Ta3TiB4 (Pm-3m)

Ta3TiB4 was modelled from TaC (Fm-3m) by replacing 25% of the Ta by Ti in an ordered pattern, then replacing C by B.

How was it computed?
We optimised the atoms and lattice with plane-wave PBE in GPAW, keeping the symmetry. For comparison we relaxed it with the machine-learned potential PET-OMat-S.

Computing times, on virtual CPUs of a shared server
Method | k-points | One run
PBE (GPAW) | 9×9×9 | 1.7 min on 2 CPUs
rSCAN (VASP) | 9×9×9 | not given
PET-OMat-S | n/a | under 1 s on 1 CPU
One run is the wall time to compute the 8-atom cell from scratch, at fixed geometry with those k-points, plus any analysis of its bands, orbitals and charges, which differs between methods.

The density of states is a broadened average over interpolated bands, and can be 20% or more from the value at the Fermi level itself.

Where are the atoms?
The crystal is cubic (Pm-3m). Its primitive cell in extended XYZ format, in Å:
8
Lattice="4.5839 0 0 0 4.5839 0 0 0 4.5839" pbc="T T T"
B 2.292 2.292 2.292
B 0 2.292 0
B 0 0 2.292
B 2.292 0 0
Ti 0 0 0
Ta 2.292 0 2.292
Ta 2.292 2.292 0
Ta 0 2.292 2.292

What is known of its stability?
At 0 K, PET-OMat-S finds no imaginary vibration in a supercell of 64 atoms.

What does the calculation predict?
Method | Formation energy (eV/atom) | Volume per atom (Å³) | Bulk modulus (GPa) | Density of states at E_F (states/eV per atom)
PBE | −0.610 | 12.04 | n/a | 0.23
PET-OMat-S | −0.625 | 12.00 | 227 | n/a

It has no band gap in PBE, and the states at the Fermi level are mainly Ta d and Ti d.